Orthorhombic SnMoS4 from first principles

The starting structure is that of SnS2 (Fd-3m), with 1/2 of the Sn replaced by Mo in one ordered arrangement.

Method
The geometry is from PBE (420 eV cutoff) under symmetry constraints. Values from the machine-learned potential MACE-MPA-0 follow a separate relaxation.

Computing times, on virtual CPUs of a shared Intel Xeon (Granite Rapids) server
Method | k-points | One run
PBE | 6×6×6 | 2.5 min on 1 CPU
r2SCAN | 6×6×6 | 3.6 min on 1 CPU
HSE06 | 4×4×4 | 4.3 min on 4 CPUs
MACE-MPA-0 | n/a | under 1 s on 1 CPU
One run is the wall time to compute the 12-atom cell from scratch, at fixed geometry with those k-points, plus any analysis of its bands, orbitals and charges, which differs between methods.

A machine-learned potential finds that this structure, once disturbed, distorts and gains at least 20 meV per atom. The density of states is a broadened average over interpolated bands, and can be 20% or more from the value at the Fermi level itself. The formation energy's elemental references include the S8 molecule.

Structure
The crystal is orthorhombic (Imma). Its primitive cell in extended XYZ format, in Å:
12
Lattice="-3.3529 3.866 5.3921 3.3529 -3.866 5.3921 3.3529 3.866 -5.3921" pbc="T T T"
S 3.353 -0.16 2.634
S 0 0.16 8.026
S 1.806 1.933 5.701
S 1.547 5.799 0.309
S 0 4.026 2.758
S 3.353 3.706 -2.634
S 1.547 1.933 -0.309
S 1.806 -1.933 5.083
Mo 1.676 -1.933 2.696
Mo 1.676 1.933 -2.696
Sn 0 0 5.392
Sn 3.353 0 0

Properties
Property | PBE | MACE-MPA-0
Formation energy (eV/atom) | −0.429 | −0.431
Volume per atom (Å³) | 23.30 | 22.15
Bulk modulus (GPa) | n/a | 34
Density of states within 0.4 eV of E_F (states/eV per atom) | 0.50 | n/a

It has no band gap in PBE, and the states at the Fermi level are mainly S p and Mo d.

Stability
At 0 K, MACE-MPA-0 finds it unstable, with imaginary vibration at the zone centre (down to 177i cm⁻¹).